La3Cd2Hg (P-3m1)

La3Cd2Hg was built from LaCd (Pm-3m) by replacing 33.3% of the Cd by Hg in an ordered pattern.

Method
VASP relaxed the cell in r2SCAN, with PBE PAW potentials (Cd, La, Hg), a 450 eV cutoff, Gaussian smearing of 0.1 eV. A copy was also relaxed with PBEsol (VASP) and the machine-learned potential PET-MAD-S 1.6.

Computing times, on virtual CPUs of a shared Intel Xeon server
Method | k-points | One run
r2SCAN (VASP) | 8×8×5 | not given
PBEsol (VASP) | 8×8×5 | not given
TPSS (Quantum ESPRESSO) | 8×8×5 | 5.3 min on 6 CPUs
PET-MAD-S 1.6 | n/a | under 1 s on 1 CPU
One run is the wall time to compute the 6-atom cell from scratch, at fixed geometry with those k-points, plus any analysis of its bands, orbitals and charges, which differs between methods.

The density of states is a broadened average over interpolated bands, and can be 20% or more from the value at the Fermi level itself.

Structure
data_La3Cd2Hg
_symmetry_space_group_name_H-M 'P-3m1'
_symmetry_Int_Tables_number 164
_cell_length_a 5.544
_cell_length_b 5.544
_cell_length_c 6.774
_cell_angle_alpha 90
_cell_angle_beta 90
_cell_angle_gamma 120
loop_
_atom_site_label
_atom_site_fract_x
_atom_site_fract_y
_atom_site_fract_z
Hg1 0 0 0
Cd1 0.6667 0.3333 0.348
La1 0.3333 0.6667 0.157
La2 0 0 0.5

Stability
At 0 K, PET-MAD-S 1.6 finds no imaginary vibration in a supercell of 48 atoms.

Properties
Formation energy (eV/atom): r2SCAN gives −0.448, PBEsol gives −0.394, PET-MAD-S 1.6 gives −0.438
Volume per atom (Å³): r2SCAN gives 30.06, PBEsol gives 28.59, PET-MAD-S 1.6 gives 29.94
Bulk modulus (GPa): PET-MAD-S 1.6 gives 49
Density of states within 0.4 eV of E_F (states/eV per atom): r2SCAN gives 1.06, PBEsol gives 1.08

It has no band gap in r2SCAN, and the states at the Fermi level are mainly La d. r2SCAN in the program GPAW has no result, as it didn't converge within the allowed steps. PBEsol in the program GPAW has no result, as it didn't converge within the allowed steps.